Relaxed structures: WPBr

In a sheet of WPBr, every Br atom was replaced by Cl or I. Each began in the structure of WPBr, and the atoms and the in-plane lattice relaxed within its symmetry.

A sheet of WPBr, relaxed in PBEsol (VASP):
3
Lattice="3.2032 0 0 -1.6016 2.774 0 0 0 16.4249" pbc="T T F"
Br 0 1.849 6.503
W 1.602 0.925 8.335
P 0 1.849 9.939

A sheet of WPCl, relaxed in PBEsol (VASP):
3
Lattice="3.1135 0 0 -1.5568 2.6964 0 0 0 16.3623" pbc="T T F"
Cl 0 1.798 6.541
W 1.557 0.899 8.235
P 0 1.798 9.892

A sheet of WPI, relaxed in PBEsol (VASP):
3
Lattice="3.3833 0 0 -1.6917 2.93 0 0 0 16.6281" pbc="T T F"
I 0 1.953 6.526
W 1.692 0.977 8.569
P 0 1.953 9.981

A sheet of WPI, held on the lattice of WPBr, relaxed in PBEsol (VASP):
3
Lattice="3.2032 0 0 -1.6016 2.7741 0 0 0 16.4249" pbc="T T F"
I 0 1.849 6.369
W 1.602 0.925 8.409
P 0 1.849 9.999
